Orthorhombic LiFeN from first principles

The starting structure is a calculated one from the Alexandria database (agm002094605).

PBEsol: plane-wave DFT (VASP), gave the structure
MACE-MPA-0: machine-learned potential, relaxed for itself
r2SCAN: meta-GGA DFT (VASP), at the PBEsol geometry

Computing times, on virtual CPUs of a shared Intel Xeon server
Method | k-points | One run
PBEsol (VASP) | 12×8×8 | not given
r2SCAN (VASP) | 12×8×8 | not given
TM (VASP) | 12×8×8 | not given
HSE06 (VASP) | 12×8×8 | not given
MACE-MPA-0 | n/a | under 1 s on 1 CPU
PBEsol+DMFT (w2dynamics) | 12×8×8 | 6.1 min on 8 CPUs
One run is the wall time to compute the 6-atom cell from scratch, at fixed geometry with those k-points, plus any analysis of its bands, orbitals and charges, which differs between methods. HSE06 (VASP) takes its exact exchange from every second k-point along each axis. DMFT's k-points and times are for primitive cells, which can have fewer atoms, and one run covers its bands and all the iterations of its loop.

The properties listed below are for a state with no moment on Fe. The density of states is a broadened average over interpolated bands, and can be 20% or more from the value at the Fermi level itself.

{"space_group": "Pmn21 (No. 31)", "abc_angstrom": [2.847, 4.611, 4.259], "angles": [90, 90, 90], "sites": [["Li", "2a", 0, 0.0043, 0.9965], ["N", "2a", 0, 0.714, 0.345], ["Fe", "2a", 0, 0.4782, 0.681]]}

Property | PBEsol | MACE-MPA-0 | r2SCAN
Formation energy (eV/atom) | −0.476 | −0.365 | n/a
Volume per atom (Å³) | 9.32 | 10.00 | n/a
Bulk modulus (GPa) | n/a | 68 | n/a
Density of states at E_F (states/eV per atom) | 0.37 | n/a | 0.29

It has no band gap in PBEsol, and the states at the Fermi level are mainly Fe d. Dynamical mean-field theory (PBEsol+DMFT in w2dynamics; U = 7.2 eV and J = 0.82 eV on Fe d; a static U of 6 eV on N p) describes the paramagnet at 600 K. Such results depend on U and J, and some true Mott insulators stay metals. The paramagnet is a Fermi liquid. It has a mass enhancement of 1.9 and unscreened d moments of up to 0.7 μB.

At 0 K, MACE-MPA-0 finds no imaginary vibration in a supercell of 48 atoms.